Relaxed structures: RhCo

In RhCo, a fraction x of the Co atoms was replaced by Ni. Every composition used one cell of 6 atoms with 3 of these sites, and the atoms and the lattice relaxed.

RhNi (P-6m2), spin-polarized, relaxed in PBEsol (VASP):
{"group": "P-6m2", "cell": {"a": 2.619, "c": 4.131}, "sites": [["Ni", "1d", "1/3", "2/3", 0.5], ["Rh", "1a", 0, 0, 0]]}
